Relaxed structures: LiNa2CuSe2

In LiNa2CuSe2, every Se atom was replaced by S or Te. Each began in the structure of LiNa2CuSe2, and the atoms and the lattice relaxed within its symmetry.

LiNa2CuTe2 (P-6m2), held on the lattice of LiNa2CuSe2, relaxed in PBEsol (Quantum ESPRESSO):
{"group": "P-6m2", "cell": {"a": 4.15, "c": 7.906}, "sites": [["Cu", "1e", "2/3", "1/3", 0], ["Li", "1b", 0, 0, 0.5], ["Na", "2h", "1/3", "2/3", 0.2518], ["Te", "1a", 0, 0, 0], ["Te", "1f", "2/3", "1/3", 0.5]]}
